Relaxed structures: Fe4SiGe3

In Fe4SiGe3, the spins of the Fe atoms were started parallel, alternating in sign from one plane of Fe to the next, or absent. Indices refer to the conventional cell of the ordered crystal (Cm). The atoms, the lattice and the sizes of the moments relaxed in each state.

Fe4SiGe3 (Cm), spins ferromagnetic, relaxed in PBEsol (VASP):
{"group": "Cm", "cell": {"a": 11.444, "b": 3.848, "c": 4.783, "beta": 103.71}, "sites": [["Fe", "2a", 0.2085, 0, 0.3508], ["Fe", "2a", 0.2942, 0.5, 0.6532], ["Fe", "2a", 0.4973, 0.5, 0.9997], ["Fe", "2a", 0.4983, 0.5, 0.4947], ["Ge", "2a", 0.0731, 0.5, 0.2975], ["Ge", "2a", 0.1877, 0, 0.8434], ["Ge", "2a", 0.4278, 0, 0.6967], ["Si", "2a", 0.3132, 0.5, 0.164]]}

Fe4SiGe3 (Cm), spins alternating (010) planes, relaxed in PBEsol (VASP):
{"group": "Cm", "cell": {"a": 11.318, "b": 3.836, "c": 4.777, "beta": 103.58}, "sites": [["Fe", "2a", 0.0022, 0, 0.5053], ["Fe", "2a", 0.0026, 0, 0.9998], ["Fe", "2a", 0.2093, 0, 0.3459], ["Fe", "2a", 0.2876, 0.5, 0.6503], ["Ge", "2a", 0.0735, 0.5, 0.3034], ["Ge", "2a", 0.3117, 0.5, 0.1561], ["Ge", "2a", 0.4251, 0, 0.7009], ["Si", "2a", 0.188, 0, 0.8384]]}

Fe4SiGe3 (Cm), no spin, relaxed in PBEsol (VASP):
{"group": "Cm", "cell": {"a": 11.234, "b": 3.8, "c": 4.819, "beta": 103.52}, "sites": [["Fe", "2a", 0.2148, 0, 0.3524], ["Fe", "2a", 0.2893, 0.5, 0.6511], ["Fe", "2a", 0.4968, 0.5, 0.4926], ["Fe", "2a", 0.4969, 0.5, 0.0015], ["Ge", "2a", 0.0736, 0.5, 0.2949], ["Ge", "2a", 0.1855, 0, 0.845], ["Ge", "2a", 0.4296, 0, 0.7042], ["Si", "2a", 0.3136, 0.5, 0.1583]]}
